Trigonal Mn4Sn2CN from first principles

Mn4Sn2CN was modelled from Ti4Sn2CN (P-3m1; itself made from Ti2AlC by substitution) by replacing Ti by Mn.

Quantum ESPRESSO relaxed the cell in PBEsol, with GBRV 1.5 ultrasoft PBEsol pseudopotentials, cutoffs of 60 Ry for the orbitals and 480 Ry for the density, and Gaussian smearing of 0.1 eV. That geometry also served for SCAN (VASP). A copy was also relaxed with the machine-learned potential PET-OMat-S.

Computing times, on virtual CPUs of a shared server
Method | k-points | One run
PBEsol (Quantum ESPRESSO) | 14×14×3 | 2 min on 16 CPUs
SCAN (VASP) | 14×14×3 | not given
PET-OMat-S | n/a | under 1 s on 1 CPU
One run is the wall time to compute the 8-atom cell from scratch, at fixed geometry with those k-points, plus any analysis of its bands, orbitals and charges, which differs between methods.

The density of states is a broadened average over interpolated bands, and can be 20% or more from the value at the Fermi level itself. The formation energy's elemental references include diamond-cubic C and antiferromagnetic fcc Mn. The spins were started parallel, and another order may lie lower.

data_Mn4Sn2CN
_symmetry_space_group_name_H-M 'P-3m1'
_symmetry_Int_Tables_number 164
_cell_length_a 3.027
_cell_length_b 3.027
_cell_length_c 12.247
_cell_angle_alpha 90
_cell_angle_beta 90
_cell_angle_gamma 120
loop_
_atom_site_label
_atom_site_fract_x
_atom_site_fract_y
_atom_site_fract_z
C1 0 0 0
N1 0 0 0.5
Mn1 0.3333 0.6667 0.0766
Mn2 0.3333 0.6667 0.4256
Sn1 0.6667 0.3333 0.2516

Property | PBEsol | PET-OMat-S | SCAN
Formation energy (eV/atom) | −0.090 | −0.055 | n/a
Spin moment per atom (μB) | 0.84 | n/a | 1.16
Volume per atom (Å³) | 12.15 | 12.57 | n/a
Bulk modulus (GPa) | n/a | 131 | n/a
Density of states at E_F (states/eV per atom) | 0.80 | n/a | 0.59

It has no band gap in PBEsol, and the states at the Fermi level are mainly Mn d.

At 0 K, PET-OMat-S finds no imaginary vibration in a supercell of 32 atoms.